Relaxed structures: IrCo2

Films of IrCo2 with (11-20) faces were cut to different thicknesses. Each has the bulk's composition, and bare surfaces. Indices refer to the conventional cell of the ordered crystal (P-3m1). On the cubic axes of the simpler crystal in which Co and Ir aren't told apart, (11-20) is of the type {110}. The in-plane lattice was held at the bulk's, and all atoms relaxed.

IrCo2 (P-3m1), spin-polarized, relaxed in PBE (VASP):
{"group": "P-3m1", "cell": {"a": 2.628, "c": 6.238}, "sites": [["Co", "2d", "1/3", "2/3", 0.3455], ["Ir", "1a", 0, 0, 0]]}

The (11-20) surface of IrCo2 (P-3m1), 5.3 Å film, spin-polarized, relaxed in PBE (VASP):
12
Lattice="6.2376 0 0 0 4.5521 0 0 0 16.9463" pbc="T T F"
Ir 0 2.276 6.608
Co 4.069 0.792 6.731
Co 2.168 3.76 6.731
Ir 0 0 7.621
Co 2.111 1.509 7.798
Co 4.127 3.043 7.798
Co 4.127 0.767 9.148
Co 2.111 3.785 9.148
Ir 0 2.276 9.325
Co 2.168 1.484 10.216
Co 4.069 3.068 10.216
Ir 0 0 10.338

The (11-20) surface of IrCo2 (P-3m1), 6.6 Å film, spin-polarized, relaxed in PBE (VASP):
15
Lattice="6.2376 0 0 0 4.5521 0 0 0 18.2618" pbc="T T F"
Ir 0 2.276 6.562
Co 4.093 0.772 6.728
Co 2.145 3.78 6.728
Ir 0 0 7.726
Co 2.134 1.501 7.818
Co 4.104 3.051 7.818
Co 4.085 0.774 9.131
Ir 0 2.276 9.131
Co 2.153 3.779 9.131
Co 2.134 1.501 10.443
Co 4.104 3.051 10.443
Ir 0 0 10.536
Co 4.093 0.772 11.534
Co 2.145 3.78 11.534
Ir 0 2.276 11.7
